Relaxed structures: Cd3ZnSeTe3

In Cd3ZnSeTe3, every Cd atom was replaced by Mg, Sn, Hg or Pb. Each began in the structure of Cd3ZnSeTe3, and the atoms and the lattice relaxed within its symmetry.

Hg3ZnSeTe3 (R3m), held on the lattice of Cd3ZnSeTe3, relaxed in PBE (VASP):
{"group": "R3m", "cell": {"a": 4.526, "c": 44.462}, "sites": [["Hg", "3a", 0, 0, 0.2557], ["Hg", "3a", 0, 0, 0.5005], ["Hg", "3a", 0, 0, 0.7454], ["Se", "3a", 0, 0, 0.9415], ["Te", "3a", 0, 0, 0.1916], ["Te", "3a", 0, 0, 0.4368], ["Te", "3a", 0, 0, 0.6815], ["Zn", "3a", 0, 0, 0.997]]}
